Ti2VO5 (Cmcm)

The starting structure is that of Ti3O5 (Cmcm), with the Ti on one of its sites replaced by V.

Method
VASP relaxed the atoms and the lattice in PBE+U, with PBE PAW potentials (O, Ti_pv, V_pv), a 520 eV cutoff, Gaussian smearing of 0.05 eV, U = 3.25 eV on V d and 7×7×2 k-points along the computed cell's own vectors. r2SCAN was run once at that geometry, with no U, from the same starting spins. The spins are collinear and spin–orbit coupling is left out, so no moment has an orbital part. An atom's moment is the part within a sphere round it, so the atoms' moments needn't add up to the cell's. In a test, such moments on V to Ni lay typically 0.2 to 0.4 μB from measured ordered moments. In a test, a search of spin orders like the one below ended with antiparallel spins for three in four known antiferromagnets, and with parallel ones for seven in eight ferromagnets.

Computing times, on virtual CPUs of a shared server
Method | k-points | Work | Runs | Total CPU time
PBE+U (VASP) | 7×7×2 | 1 cell of 16 atoms, relaxed | 5 | 91 min
r2SCAN (VASP) | 7×7×2 | 1 cell of 16 atoms, fixed geometry | 1 | 41 min
A total includes any relaxation, mostly from another method's geometry, and further runs for band edges, spin states, other properties or references, whose cells and meshes can differ.

In a metal, r2SCAN tends to overstate moments. The PBE+U formation energy is against the pure elements, each relaxed by the same method but with no U on V. It includes the fitted corrections of Wang et al. (2021) that the Materials Project uses: −0.687 eV for each O and −1.700 eV for each V. In a test on known compounds, such values lay typically 0.05 eV per atom from measured enthalpies, and over 0.18 in one case of ten. It doesn't show whether the crystal is stable against other compounds.

Structure
The crystal is orthorhombic, Cmcm (No. 63), with a = 3.793 Å, b = 9.891 Å, c = 10.204 Å. These and the sites are of the conventional cell, and the computed one has 16 atoms.

Element | Site | Position | Spin moment in PBE+U (μB) | Spin moment in r2SCAN (μB)
O | 4c | 0, 0.2788, 1/4 | −0.04 | −0.03
O | 8f | 0, 0.5455, 0.1128 | −0.03 | −0.04
O | 8f | 0, 0.1883, 0.5664 | −0.01 | −0.01
Ti | 8f | 0, 0.3664, 0.0641 | 0.28 | 0.32
V | 4c | 0, 0.6943, 1/4 | 2.32 | 2.22

Results
Property | Method and value
Net spin moment of the 16-atom cell | PBE+U gives 5.99 μB, r2SCAN gives 6.00 μB
Formation energy | PBE+U gives −3.166 eV/atom
Volume | PBE+U gives 11.96 Å³ per atom

In PBE+U the state given has parallel spins, and no gap or one of under 0.1 eV. Its spins started with sizes of 0.6 μB on Ti and 3 μB on V. The crystal was first relaxed from a start with parallel spins, and one other pattern of signs was then tried at that geometry. The first state is the one given. The other had antiparallel spins that cancel, and lay 20 meV per atom of V above it. An order that wasn't tried may lie lower. The relaxation kept the symmetry of the atoms and their starting spins. Any distortions of under 0.02 Å were then averaged out.